Relaxed structures: LaSb2

Films of LaSb2 with (110) faces were cut to different thicknesses. Each has the bulk's composition, and bare surfaces. The in-plane lattice was held at the bulk's, and all atoms relaxed.

LaSb2 (Cmce), relaxed in PBEsol (VASP):
{"group": "Cmce", "cell": {"a": 6.323, "b": 6.205, "c": 18.037}, "sites": [["La", "8f", 0, 0.1336, 0.3907], ["Sb", "8e", 0.25, 0.1304, 0.75], ["Sb", "8f", 0, 0.1309, 0.0647]]}

The (110) surface of LaSb2 (Cmce), 4.4 Å film, relaxed in PBEsol (VASP):
12
Lattice="18.037 0 0 0 4.4295 0 0 0 16.3977" pbc="T T F"
Sb 9.021 2.111 5.646
La 7.06 4.326 7.099
La 10.977 4.326 7.105
Sb 4.396 2.111 7.246
Sb 13.641 2.111 7.254
Sb 18.035 4.326 7.914
Sb 9.016 2.111 8.484
Sb 4.622 4.326 9.144
Sb 13.414 4.326 9.152
La 1.958 2.111 9.292
La 16.079 2.111 9.299
Sb 0.003 4.326 10.751

The (110) surface of LaSb2 (Cmce), 6.6 Å film, relaxed in PBEsol (VASP):
18
Lattice="18.037 0 0 0 4.4295 0 0 0 18.6121" pbc="T T F"
Sb 3.971 2.091 6.221
Sb 1.992 4.305 6.258
La 6.229 4.305 6.525
Sb 13.164 2.09 7.562
Sb 8.147 2.091 7.711
Sb 17.593 4.305 7.945
La 10.518 4.305 8.309
La 2.118 2.091 8.944
Sb 4.567 4.305 9.214
Sb 13.47 4.305 9.398
La 15.919 2.091 9.668
La 7.519 4.305 10.303
Sb 0.444 4.305 10.667
Sb 9.89 2.09 10.901
Sb 4.873 2.091 11.05
La 11.808 4.305 12.087
Sb 14.066 2.09 12.391
Sb 16.045 4.305 12.354

The (110) surface of LaSb2 (Cmce), 8.9 Å film, relaxed in PBEsol (VASP):
24
Lattice="18.037 0 0 0 4.4295 0 0 0 20.8264" pbc="T T F"
Sb 16.913 0.841 6.952
Sb 0.753 3.101 6.989
Sb 4.537 1.299 7.083
Sb 13.567 3.227 7.223
La 6.933 3.451 7.307
La 11.157 0.993 7.377
La 1.894 0.962 9.209
Sb 7.964 1.255 9.268
Sb 4.463 3.264 9.252
Sb 13.598 0.755 9.413
La 16.135 2.968 9.355
Sb 10.31 3.152 9.379
Sb 4.579 1.17 11.414
Sb 1.291 3.203 11.447
La 7.117 3.387 11.471
Sb 16.982 0.67 11.559
La 10.913 0.963 11.618
Sb 13.482 3.09 11.574
La 2.138 0.932 13.45
La 15.951 2.903 13.519
Sb 4.548 3.128 13.604
Sb 13.555 0.626 13.743
Sb 9.772 3.254 13.838
Sb 7.894 1.084 13.875
